Relaxed structures: MoO2

Films of MoO2 with (100) faces were cut to different thicknesses. Each has the bulk's composition, and bare surfaces. The in-plane lattice was held at the bulk's, and all atoms relaxed.

The (100) surface of MoO2 (P42/mnm), 4.6 Å film, spin-polarized, relaxed in PBEsol (Quantum ESPRESSO):
6
Lattice="4.6162 0 0 0 3.1586 0 0 0 17.111" pbc="T T F"
O 3.954 1.579 6.417
Mo 4.401 0 7.381
O 0.877 1.579 8.288
O 3.185 0 8.823
Mo 2.093 1.579 9.73
O 1.646 0 10.694

The (100) surface of MoO2 (P42/mnm), 6.9 Å film, spin-polarized, relaxed in PBEsol (Quantum ESPRESSO):
9
Lattice="4.6162 0 0 0 3.1586 0 0 0 19.4199" pbc="T T F"
O 4.07 1.579 6.416
Mo 4.538 0 7.38
O 1.003 1.579 8.217
O 3.274 0 8.763
Mo 2.308 1.579 9.71
O 1.342 0 10.656
O 3.614 1.579 11.203
Mo 0.078 0 12.04
O 0.546 1.579 13.004
